Computed properties of Hf2Al5Ga (C222)

This crystal was modelled from HfGa3 (I4/mmm) by replacing 83.3% of the Ga by Al in an ordered pattern.

Method
The geometry is from r2SCAN (VASP, 450 eV cutoff) under symmetry constraints. Values from PBEsol (VASP) and the machine-learned potential MACE-MPA-0 follow a separate relaxation.

Computing times, on virtual CPUs of a shared Intel Xeon server
Method | k-points | One run
r2SCAN (VASP) | 8×8×7 | 5.1 min on 1 CPU
PBEsol (VASP) | 8×8×7 | 95 s on 1 CPU
HSE06 (VASP) | 6×6×6 | 6.8 min on 16 CPUs
HSEsol (VASP) | 6×6×6 | 8.8 min on 16 CPUs
MACE-MPA-0 | n/a | under 1 s on 1 CPU
One run is the wall time to compute the 8-atom cell from scratch, at fixed geometry with those k-points, plus any analysis of its bands, orbitals and charges, which differs between methods. HSE06 (VASP) takes its exact exchange from every second k-point along each axis. HSEsol (VASP) takes its exact exchange from every second k-point along each axis.

Optical values are for the mean permittivity over polarisations, from direct transitions, broadened by 0.1 eV or more, and lack excitons, local fields and phonons. They have a k-mesh of their own (12×12×10), which can leave them a few per cent off. Free electrons have Gaussian fillings of 0.2 eV here, and an assumed damping of 0.1 eV. In tests on known metals, the reflectance of orange or red light was typically 5 points off, but up to 30 in coloured ones such as copper and gold. In tests on known crystals, the index and extinction at 193 nm were typically 0.1 off, and at times 0.6.

Structure
data_Hf2Al5Ga
_symmetry_space_group_name_H-M 'C222'
_symmetry_Int_Tables_number 21
_cell_length_a 5.534
_cell_length_b 8.835
_cell_length_c 5.526
_cell_angle_alpha 90
_cell_angle_beta 90
_cell_angle_gamma 90
loop_
_atom_site_label
_atom_site_fract_x
_atom_site_fract_y
_atom_site_fract_z
Al1 0.25 0.25 0.2467
Al2 0 0.5 0
Al3 0 0 0.5
Al4 0 0 0
Ga1 0 0.5 0.5
Hf1 0.25 0.25 0.7478

Properties
Property | Method and value
Formation energy (eV/atom) | r2SCAN gives −0.416, PBEsol gives −0.403, MACE-MPA-0 gives −0.386
Volume per atom (Å³) | r2SCAN gives 16.89, PBEsol gives 16.80, MACE-MPA-0 gives 16.83
Reflectance at 589 nm (%) | r2SCAN gives 49.6, PBEsol gives 54.6
Refractive index at 589 nm | r2SCAN gives 4.73, PBEsol gives 5.24
Extinction coefficient at 193 nm | r2SCAN gives 2.75, PBEsol gives 2.83

It has no band gap in r2SCAN, and the states at the Fermi level are mainly Hf d. It has none in HSE06 or HSEsol either. RPA@r2SCAN in the program VASP has no result, as it didn't converge within the allowed steps.

Stability
At 0 K, PBEsol finds no imaginary vibration at the zone centre. Its r2SCAN energy of mixing from HfGa3 and HfAl3 in the I4/mmm structure is +6 meV/atom.